Relaxed structures: MgCdHg2Se4

Biaxial strain was applied to MgCdHg2Se4 in the (0001) plane. Positive strain is tensile. Indices refer to the conventional cell of the ordered crystal (P3m1). The atoms and the rest of the lattice relaxed, so that the only stress is the imposed one.

MgCdHg2Se4 (P3m1), relaxed in r2SCAN (VASP):
{"group": "P3m1", "cell": {"a": 4.332, "c": 28.196}, "sites": [["Cd", "1c", "2/3", "1/3", 0.0036], ["Cd", "1c", "2/3", "1/3", 0.4935], ["Hg", "1a", 0, 0, 0.1317], ["Hg", "1a", 0, 0, 0.6211], ["Hg", "1a", 0, 0, 0.8772], ["Hg", "1c", "2/3", "1/3", 0.749], ["Mg", "1a", 0, 0, 0.3705], ["Mg", "1c", "2/3", "1/3", 0.2527], ["Se", "1a", 0, 0, 0.227], ["Se", "1a", 0, 0, 0.4619], ["Se", "1a", 0, 0, 0.7162], ["Se", "1a", 0, 0, 0.9725], ["Se", "1c", "2/3", "1/3", 0.0984], ["Se", "1c", "2/3", "1/3", 0.344], ["Se", "1c", "2/3", "1/3", 0.5882], ["Se", "1c", "2/3", "1/3", 0.8442]]}

MgCdHg2Se4 (P3m1), relaxed in PBEsol (GPAW):
{"group": "P3m1", "cell": {"a": 4.308, "c": 27.971}, "sites": [["Cd", "1c", "2/3", "1/3", 0.0032], ["Cd", "1c", "2/3", "1/3", 0.494], ["Hg", "1a", 0, 0, 0.1307], ["Hg", "1a", 0, 0, 0.621], ["Hg", "1a", 0, 0, 0.8773], ["Hg", "1c", "2/3", "1/3", 0.7491], ["Mg", "1a", 0, 0, 0.371], ["Mg", "1c", "2/3", "1/3", 0.2522], ["Se", "1a", 0, 0, 0.226], ["Se", "1a", 0, 0, 0.4634], ["Se", "1a", 0, 0, 0.7164], ["Se", "1a", 0, 0, 0.9726], ["Se", "1c", "2/3", "1/3", 0.0976], ["Se", "1c", "2/3", "1/3", 0.3443], ["Se", "1c", "2/3", "1/3", 0.5886], ["Se", "1c", "2/3", "1/3", 0.8443]]}

MgCdHg2Se4 (P3m1), relaxed in LDA (VASP):
{"group": "P3m1", "cell": {"a": 4.266, "c": 27.716}, "sites": [["Cd", "1c", "2/3", "1/3", 0.0033], ["Cd", "1c", "2/3", "1/3", 0.4942], ["Hg", "1a", 0, 0, 0.1308], ["Hg", "1a", 0, 0, 0.6212], ["Hg", "1a", 0, 0, 0.8772], ["Hg", "1c", "2/3", "1/3", 0.7491], ["Mg", "1a", 0, 0, 0.3709], ["Mg", "1c", "2/3", "1/3", 0.2521], ["Se", "1a", 0, 0, 0.2261], ["Se", "1a", 0, 0, 0.4632], ["Se", "1a", 0, 0, 0.7164], ["Se", "1a", 0, 0, 0.9723], ["Se", "1c", "2/3", "1/3", 0.0977], ["Se", "1c", "2/3", "1/3", 0.3442], ["Se", "1c", "2/3", "1/3", 0.5888], ["Se", "1c", "2/3", "1/3", 0.8442]]}

MgCdHg2Se4 (P3m1), relaxed in SOGGA (VASP):
{"group": "P3m1", "cell": {"a": 4.296, "c": 27.847}, "sites": [["Cd", "1c", "2/3", "1/3", 0.0031], ["Cd", "1c", "2/3", "1/3", 0.4944], ["Hg", "1a", 0, 0, 0.1305], ["Hg", "1a", 0, 0, 0.6213], ["Hg", "1a", 0, 0, 0.8768], ["Hg", "1c", "2/3", "1/3", 0.749], ["Mg", "1a", 0, 0, 0.3708], ["Mg", "1c", "2/3", "1/3", 0.252], ["Se", "1a", 0, 0, 0.2259], ["Se", "1a", 0, 0, 0.4634], ["Se", "1a", 0, 0, 0.7167], ["Se", "1a", 0, 0, 0.9721], ["Se", "1c", "2/3", "1/3", 0.0979], ["Se", "1c", "2/3", "1/3", 0.3443], ["Se", "1c", "2/3", "1/3", 0.5893], ["Se", "1c", "2/3", "1/3", 0.8442]]}

MgCdHg2Se4 (P3m1), -1% biaxial strain in the (0001) plane, relaxed in r2SCAN (VASP):
{"group": "P3m1", "cell": {"a": 4.288, "c": 28.45}, "sites": [["Cd", "1c", "2/3", "1/3", 0.0042], ["Cd", "1c", "2/3", "1/3", 0.4941], ["Hg", "1a", 0, 0, 0.1323], ["Hg", "1a", 0, 0, 0.6218], ["Hg", "1a", 0, 0, 0.8778], ["Hg", "1c", "2/3", "1/3", 0.7497], ["Mg", "1a", 0, 0, 0.3709], ["Mg", "1c", "2/3", "1/3", 0.253], ["Se", "1a", 0, 0, 0.2264], ["Se", "1a", 0, 0, 0.4614], ["Se", "1a", 0, 0, 0.7157], ["Se", "1a", 0, 0, 0.9719], ["Se", "1c", "2/3", "1/3", 0.0978], ["Se", "1c", "2/3", "1/3", 0.3434], ["Se", "1c", "2/3", "1/3", 0.5877], ["Se", "1c", "2/3", "1/3", 0.8437]]}

MgCdHg2Se4 (P3m1), -1% biaxial strain in the (0001) plane, relaxed in PBEsol (GPAW):
{"group": "P3m1", "cell": {"a": 4.265, "c": 28.237}, "sites": [["Cd", "1c", "2/3", "1/3", 0.0037], ["Cd", "1c", "2/3", "1/3", 0.4947], ["Hg", "1a", 0, 0, 0.1312], ["Hg", "1a", 0, 0, 0.6218], ["Hg", "1a", 0, 0, 0.878], ["Hg", "1c", "2/3", "1/3", 0.7498], ["Mg", "1a", 0, 0, 0.3715], ["Mg", "1c", "2/3", "1/3", 0.2525], ["Se", "1a", 0, 0, 0.2253], ["Se", "1a", 0, 0, 0.4629], ["Se", "1a", 0, 0, 0.7159], ["Se", "1a", 0, 0, 0.9719], ["Se", "1c", "2/3", "1/3", 0.097], ["Se", "1c", "2/3", "1/3", 0.3437], ["Se", "1c", "2/3", "1/3", 0.5881], ["Se", "1c", "2/3", "1/3", 0.8438]]}

MgCdHg2Se4 (P3m1), -1% biaxial strain in the (0001) plane, relaxed in SOGGA (VASP):
{"group": "P3m1", "cell": {"a": 4.254, "c": 28.123}, "sites": [["Cd", "1c", "2/3", "1/3", 0.0036], ["Cd", "1c", "2/3", "1/3", 0.4951], ["Hg", "1a", 0, 0, 0.131], ["Hg", "1a", 0, 0, 0.6222], ["Hg", "1a", 0, 0, 0.8775], ["Hg", "1c", "2/3", "1/3", 0.7498], ["Mg", "1a", 0, 0, 0.3714], ["Mg", "1c", "2/3", "1/3", 0.2523], ["Se", "1a", 0, 0, 0.225], ["Se", "1a", 0, 0, 0.4629], ["Se", "1a", 0, 0, 0.7162], ["Se", "1a", 0, 0, 0.9714], ["Se", "1c", "2/3", "1/3", 0.0972], ["Se", "1c", "2/3", "1/3", 0.3436], ["Se", "1c", "2/3", "1/3", 0.5889], ["Se", "1c", "2/3", "1/3", 0.8437]]}

MgCdHg2Se4 (P3m1), -2% biaxial strain in the (0001) plane, relaxed in r2SCAN (VASP):
{"group": "P3m1", "cell": {"a": 4.245, "c": 28.706}, "sites": [["Cd", "1c", "2/3", "1/3", 0.0047], ["Cd", "1c", "2/3", "1/3", 0.4947], ["Hg", "1a", 0, 0, 0.1329], ["Hg", "1a", 0, 0, 0.6225], ["Hg", "1a", 0, 0, 0.8785], ["Hg", "1c", "2/3", "1/3", 0.7504], ["Mg", "1a", 0, 0, 0.3712], ["Mg", "1c", "2/3", "1/3", 0.2533], ["Se", "1a", 0, 0, 0.2258], ["Se", "1a", 0, 0, 0.4608], ["Se", "1a", 0, 0, 0.7151], ["Se", "1a", 0, 0, 0.9713], ["Se", "1c", "2/3", "1/3", 0.0973], ["Se", "1c", "2/3", "1/3", 0.3428], ["Se", "1c", "2/3", "1/3", 0.5871], ["Se", "1c", "2/3", "1/3", 0.8432]]}

MgCdHg2Se4 (P3m1), -2% biaxial strain in the (0001) plane, relaxed in PBEsol (GPAW):
{"group": "P3m1", "cell": {"a": 4.222, "c": 28.51}, "sites": [["Cd", "1c", "2/3", "1/3", 0.0042], ["Cd", "1c", "2/3", "1/3", 0.4954], ["Hg", "1a", 0, 0, 0.1317], ["Hg", "1a", 0, 0, 0.6226], ["Hg", "1a", 0, 0, 0.8786], ["Hg", "1c", "2/3", "1/3", 0.7505], ["Mg", "1a", 0, 0, 0.372], ["Mg", "1c", "2/3", "1/3", 0.2529], ["Se", "1a", 0, 0, 0.2245], ["Se", "1a", 0, 0, 0.4623], ["Se", "1a", 0, 0, 0.7153], ["Se", "1a", 0, 0, 0.9713], ["Se", "1c", "2/3", "1/3", 0.0963], ["Se", "1c", "2/3", "1/3", 0.343], ["Se", "1c", "2/3", "1/3", 0.5876], ["Se", "1c", "2/3", "1/3", 0.8432]]}

MgCdHg2Se4 (P3m1), -2% biaxial strain in the (0001) plane, relaxed in SOGGA (VASP):
{"group": "P3m1", "cell": {"a": 4.211, "c": 28.398}, "sites": [["Cd", "1c", "2/3", "1/3", 0.004], ["Cd", "1c", "2/3", "1/3", 0.4959], ["Hg", "1a", 0, 0, 0.1315], ["Hg", "1a", 0, 0, 0.623], ["Hg", "1a", 0, 0, 0.8781], ["Hg", "1c", "2/3", "1/3", 0.7505], ["Mg", "1a", 0, 0, 0.3719], ["Mg", "1c", "2/3", "1/3", 0.2526], ["Se", "1a", 0, 0, 0.2242], ["Se", "1a", 0, 0, 0.4624], ["Se", "1a", 0, 0, 0.7157], ["Se", "1a", 0, 0, 0.9707], ["Se", "1c", "2/3", "1/3", 0.0965], ["Se", "1c", "2/3", "1/3", 0.3429], ["Se", "1c", "2/3", "1/3", 0.5884], ["Se", "1c", "2/3", "1/3", 0.8431]]}

MgCdHg2Se4 (P3m1), -3% biaxial strain in the (0001) plane, relaxed in r2SCAN (VASP):
{"group": "P3m1", "cell": {"a": 4.202, "c": 28.965}, "sites": [["Cd", "1c", "2/3", "1/3", 0.0053], ["Cd", "1c", "2/3", "1/3", 0.4952], ["Hg", "1a", 0, 0, 0.1336], ["Hg", "1a", 0, 0, 0.6232], ["Hg", "1a", 0, 0, 0.8793], ["Hg", "1c", "2/3", "1/3", 0.7512], ["Mg", "1a", 0, 0, 0.3716], ["Mg", "1c", "2/3", "1/3", 0.2536], ["Se", "1a", 0, 0, 0.2252], ["Se", "1a", 0, 0, 0.4601], ["Se", "1a", 0, 0, 0.7146], ["Se", "1a", 0, 0, 0.9708], ["Se", "1c", "2/3", "1/3", 0.0967], ["Se", "1c", "2/3", "1/3", 0.3422], ["Se", "1c", "2/3", "1/3", 0.5865], ["Se", "1c", "2/3", "1/3", 0.8426]]}

MgCdHg2Se4 (P3m1), -3% biaxial strain in the (0001) plane, relaxed in PBEsol (GPAW):
{"group": "P3m1", "cell": {"a": 4.178, "c": 28.778}, "sites": [["Cd", "1c", "2/3", "1/3", 0.0047], ["Cd", "1c", "2/3", "1/3", 0.496], ["Hg", "1a", 0, 0, 0.1323], ["Hg", "1a", 0, 0, 0.6234], ["Hg", "1a", 0, 0, 0.8793], ["Hg", "1c", "2/3", "1/3", 0.7513], ["Mg", "1a", 0, 0, 0.3725], ["Mg", "1c", "2/3", "1/3", 0.2532], ["Se", "1a", 0, 0, 0.2239], ["Se", "1a", 0, 0, 0.4618], ["Se", "1a", 0, 0, 0.7148], ["Se", "1a", 0, 0, 0.9708], ["Se", "1c", "2/3", "1/3", 0.0957], ["Se", "1c", "2/3", "1/3", 0.3424], ["Se", "1c", "2/3", "1/3", 0.587], ["Se", "1c", "2/3", "1/3", 0.8427]]}

MgCdHg2Se4 (P3m1), -3% biaxial strain in the (0001) plane, relaxed in LDA (VASP):
{"group": "P3m1", "cell": {"a": 4.138, "c": 28.532}, "sites": [["Cd", "1c", "2/3", "1/3", 0.0048], ["Cd", "1c", "2/3", "1/3", 0.4962], ["Hg", "1a", 0, 0, 0.1324], ["Hg", "1a", 0, 0, 0.6236], ["Hg", "1a", 0, 0, 0.8792], ["Hg", "1c", "2/3", "1/3", 0.7514], ["Mg", "1a", 0, 0, 0.3724], ["Mg", "1c", "2/3", "1/3", 0.2532], ["Se", "1a", 0, 0, 0.2238], ["Se", "1a", 0, 0, 0.4615], ["Se", "1a", 0, 0, 0.7149], ["Se", "1a", 0, 0, 0.9704], ["Se", "1c", "2/3", "1/3", 0.0958], ["Se", "1c", "2/3", "1/3", 0.3422], ["Se", "1c", "2/3", "1/3", 0.5873], ["Se", "1c", "2/3", "1/3", 0.8426]]}

MgCdHg2Se4 (P3m1), -3% biaxial strain in the (0001) plane, relaxed in SOGGA (VASP):
{"group": "P3m1", "cell": {"a": 4.168, "c": 28.674}, "sites": [["Cd", "1c", "2/3", "1/3", 0.0046], ["Cd", "1c", "2/3", "1/3", 0.4965], ["Hg", "1a", 0, 0, 0.1321], ["Hg", "1a", 0, 0, 0.6239], ["Hg", "1a", 0, 0, 0.8788], ["Hg", "1c", "2/3", "1/3", 0.7513], ["Mg", "1a", 0, 0, 0.3724], ["Mg", "1c", "2/3", "1/3", 0.253], ["Se", "1a", 0, 0, 0.2235], ["Se", "1a", 0, 0, 0.4619], ["Se", "1a", 0, 0, 0.7152], ["Se", "1a", 0, 0, 0.9701], ["Se", "1c", "2/3", "1/3", 0.0958], ["Se", "1c", "2/3", "1/3", 0.3423], ["Se", "1c", "2/3", "1/3", 0.5879], ["Se", "1c", "2/3", "1/3", 0.8426]]}

MgCdHg2Se4 (P3m1), -3% biaxial strain in the (0001) plane, other dimensions held, relaxed in r2SCAN (VASP):
{"group": "P3m1", "cell": {"a": 4.202, "c": 28.197}, "sites": [["Cd", "1c", "2/3", "1/3", 0.0049], ["Cd", "1c", "2/3", "1/3", 0.4941], ["Hg", "1a", 0, 0, 0.1334], ["Hg", "1a", 0, 0, 0.6221], ["Hg", "1a", 0, 0, 0.8786], ["Hg", "1c", "2/3", "1/3", 0.7502], ["Mg", "1a", 0, 0, 0.3707], ["Mg", "1c", "2/3", "1/3", 0.2533], ["Se", "1a", 0, 0, 0.2265], ["Se", "1a", 0, 0, 0.4604], ["Se", "1a", 0, 0, 0.715], ["Se", "1a", 0, 0, 0.9717], ["Se", "1c", "2/3", "1/3", 0.0977], ["Se", "1c", "2/3", "1/3", 0.343], ["Se", "1c", "2/3", "1/3", 0.5868], ["Se", "1c", "2/3", "1/3", 0.8433]]}

MgCdHg2Se4 (P3m1), -3% biaxial strain in the (0001) plane, other dimensions held, relaxed in PBEsol (GPAW):
{"group": "P3m1", "cell": {"a": 4.178, "c": 27.971}, "sites": [["Cd", "1c", "2/3", "1/3", 0.0045], ["Cd", "1c", "2/3", "1/3", 0.4945], ["Hg", "1a", 0, 0, 0.1323], ["Hg", "1a", 0, 0, 0.6221], ["Hg", "1a", 0, 0, 0.8787], ["Hg", "1c", "2/3", "1/3", 0.7503], ["Mg", "1a", 0, 0, 0.3712], ["Mg", "1c", "2/3", "1/3", 0.2529], ["Se", "1a", 0, 0, 0.2256], ["Se", "1a", 0, 0, 0.4617], ["Se", "1a", 0, 0, 0.7152], ["Se", "1a", 0, 0, 0.9719], ["Se", "1c", "2/3", "1/3", 0.097], ["Se", "1c", "2/3", "1/3", 0.3433], ["Se", "1c", "2/3", "1/3", 0.5871], ["Se", "1c", "2/3", "1/3", 0.8434]]}

MgCdHg2Se4 (P3m1), -3% biaxial strain in the (0001) plane, other dimensions held, relaxed in SOGGA (VASP):
{"group": "P3m1", "cell": {"a": 4.168, "c": 27.845}, "sites": [["Cd", "1c", "2/3", "1/3", 0.0044], ["Cd", "1c", "2/3", "1/3", 0.4949], ["Hg", "1a", 0, 0, 0.1322], ["Hg", "1a", 0, 0, 0.6224], ["Hg", "1a", 0, 0, 0.8782], ["Hg", "1c", "2/3", "1/3", 0.7503], ["Mg", "1a", 0, 0, 0.3711], ["Mg", "1c", "2/3", "1/3", 0.2527], ["Se", "1a", 0, 0, 0.2255], ["Se", "1a", 0, 0, 0.4617], ["Se", "1a", 0, 0, 0.7155], ["Se", "1a", 0, 0, 0.9713], ["Se", "1c", "2/3", "1/3", 0.0972], ["Se", "1c", "2/3", "1/3", 0.3432], ["Se", "1c", "2/3", "1/3", 0.5878], ["Se", "1c", "2/3", "1/3", 0.8433]]}
